Relaxed structures: Cs2CdNiF6

In Cs2CdNiF6, one Cd atom in 4 was replaced by Al, Zn or Ga. All runs used one cell of 40 atoms, in which the atoms and the lattice relaxed.

Cs2CdNiF6 (Fm-3m), spin-polarized, not the ground state, relaxed in PBEsol:
{"group": "Fm-3m", "cell": {"a": 8.589}, "sites": [["Cd", "4a", 0, 0, 0], ["Cs", "8c", 0.25, 0.25, 0.25], ["F", "24e", 0, 0, 0.2629], ["Ni", "4b", 0, 0, 0.5]]}

Al substituting for Cd in Cs2CdNiF6 (Fm-3m), 1 in 4, spin-polarized, not the ground state, relaxed in PBEsol:
{"group": "R3m", "cell": {"a": 12.115, "c": 14.839}, "sites": [["Al", "3a", 0, 0, 0.9994], ["Cd", "9b", 0.0001, 0.5, 0.0011], ["Cs", "3a", 0, 0, 0.2481], ["Cs", "3a", 0, 0, 0.7509], ["Cs", "9b", 0.0027, 0.5014, 0.7508], ["Cs", "9b", 0.1672, 0.3343, 0.5851], ["F", "9b", 0.072, 0.1439, 0.927], ["F", "9b", 0.0794, 0.1588, 0.4211], ["F", "9b", 0.1432, 0.0716, 0.0705], ["F", "9b", 0.1593, 0.0796, 0.5801], ["F", "18c", 0.0098, 0.2545, 0.7566], ["F", "18c", 0.0883, 0.4108, 0.9129], ["Ni", "3a", 0, 0, 0.5005], ["Ni", "9b", 0.0038, 0.5019, 0.5027]]}

Zn substituting for Cd in Cs2CdNiF6 (Fm-3m), 1 in 4, spin-polarized, not the ground state, relaxed in PBEsol:
{"group": "Pm-3m", "cell": {"a": 8.535}, "sites": [["Cd", "3c", 0, 0.5, 0.5], ["Cs", "8g", 0.248, 0.248, 0.248], ["F", "6e", 0, 0, 0.2481], ["F", "6f", 0.262, 0.5, 0.5], ["F", "12h", 0, 0.2353, 0.5], ["Ni", "1b", 0.5, 0.5, 0.5], ["Ni", "3d", 0, 0, 0.5], ["Zn", "1a", 0, 0, 0]]}

Zn substituting for Cd in Cs2CdNiF6 (Fm-3m), 1 in 4, spin-polarized, not the ground state, relaxed in HSE06:
{"group": "Pm-3m", "cell": {"a": 8.636}, "sites": [["Cd", "3c", 0, 0.5, 0.5], ["Cs", "8g", 0.2478, 0.2478, 0.2478], ["F", "6e", 0, 0, 0.2474], ["F", "6f", 0.2613, 0.5, 0.5], ["F", "12h", 0, 0.2354, 0.5], ["Ni", "1b", 0.5, 0.5, 0.5], ["Ni", "3d", 0, 0, 0.5], ["Zn", "1a", 0, 0, 0]]}

Ga substituting for Cd in Cs2CdNiF6 (Fm-3m), 1 in 4, spin-polarized, not the ground state, relaxed in PBEsol:
{"group": "Pm-3m", "cell": {"a": 8.575}, "sites": [["Cd", "3c", 0, 0.5, 0.5], ["Cs", "8g", 0.2498, 0.2498, 0.2498], ["F", "6e", 0, 0, 0.2255], ["F", "6f", 0.2611, 0.5, 0.5], ["F", "12h", 0, 0.2348, 0.5], ["Ga", "1a", 0, 0, 0], ["Ni", "1b", 0.5, 0.5, 0.5], ["Ni", "3d", 0, 0, 0.5]]}
